Relaxed structures: La3Y2Au3

Films of La3Y2Au3 were cut with (001) or (010) faces. Each has the bulk's composition, and bare surfaces. Indices refer to the conventional cell of the ordered crystal (Immm). The in-plane lattice was held at the bulk's, and all atoms relaxed.

La3Y2Au3 (Immm), relaxed in PBEsol:
{"group": "Immm", "cell": {"a": 3.702, "b": 5.322, "c": 21.897}, "sites": [["Au", "2c", 0, 0, 0.5], ["Au", "4j", 0, 0.5, 0.3738], ["La", "2a", 0, 0, 0], ["La", "4j", 0, 0.5, 0.1168], ["Y", "4i", 0, 0, 0.2302]]}

The (001) surface of La3Y2Au3 (Immm), 10.9 Å film, relaxed in r2SCAN:
8
Lattice="5.4012 0 0 0 3.7655 0 0 0 23.0795" pbc="T T F"
Y 2.701 1.883 6.547
Au 2.701 0 8.645
La 0 1.883 9.009
Au 0 0 11.54
La 2.701 1.883 11.54
La 0 1.883 14.071
Au 2.701 0 14.435
Y 2.701 1.883 16.533

The (001) surface of La3Y2Au3 (Immm), 10.9 Å film, relaxed in PBEsol:
8
Lattice="5.322 0 0 0 3.7024 0 0 0 23.0795" pbc="T T F"
Y 2.661 1.851 6.619
Au 2.661 0 8.731
La 0 1.851 9.047
Au 0 0 11.54
La 2.661 1.851 11.54
La 0 1.851 14.032
Au 2.661 0 14.348
Y 2.661 1.851 16.46

The (010) surface of La3Y2Au3 (Immm), 8.0 Å film, relaxed in r2SCAN:
24
Lattice="22.2854 0 0 0 3.7655 0 0 0 18.3221" pbc="T T F"
Y 6.233 1.883 6.29
Y 16.052 1.883 6.29
La 11.143 1.883 6.488
La 2.655 0 6.581
La 19.63 0 6.581
Au 8.483 0 6.739
Au 13.802 0 6.739
Au 0 1.883 6.737
La 0 0 9.161
Y 5.202 0 9.161
Au 11.143 0 9.161
Y 17.083 0 9.161
Au 2.791 1.883 9.161
La 8.499 1.883 9.161
La 13.786 1.883 9.161
Au 19.494 1.883 9.161
Au 8.483 0 11.583
Au 13.802 0 11.583
Au 0 1.883 11.585
La 2.655 0 11.741
La 19.63 0 11.741
La 11.143 1.883 11.835
Y 6.233 1.883 12.032
Y 16.052 1.883 12.032

The (010) surface of La3Y2Au3 (Immm), 8.0 Å film, relaxed in PBEsol:
24
Lattice="21.8965 0 0 0 3.7024 0 0 0 18.3221" pbc="T T F"
Y 6.053 1.851 6.324
Y 15.844 1.851 6.324
La 10.948 1.851 6.543
La 2.617 0 6.627
La 19.279 0 6.627
Au 8.295 0 6.765
Au 13.601 0 6.765
Au 0 1.851 6.758
La 0 0 9.161
Y 5.181 0 9.161
Au 10.948 0 9.161
Y 16.715 0 9.161
Au 2.786 1.851 9.161
La 8.337 1.851 9.161
La 13.559 1.851 9.161
Au 19.11 1.851 9.161
Au 8.295 0 11.557
Au 13.601 0 11.557
Au 0 1.851 11.564
La 2.617 0 11.695
La 19.279 0 11.695
La 10.948 1.851 11.779
Y 6.053 1.851 11.998
Y 15.844 1.851 11.998
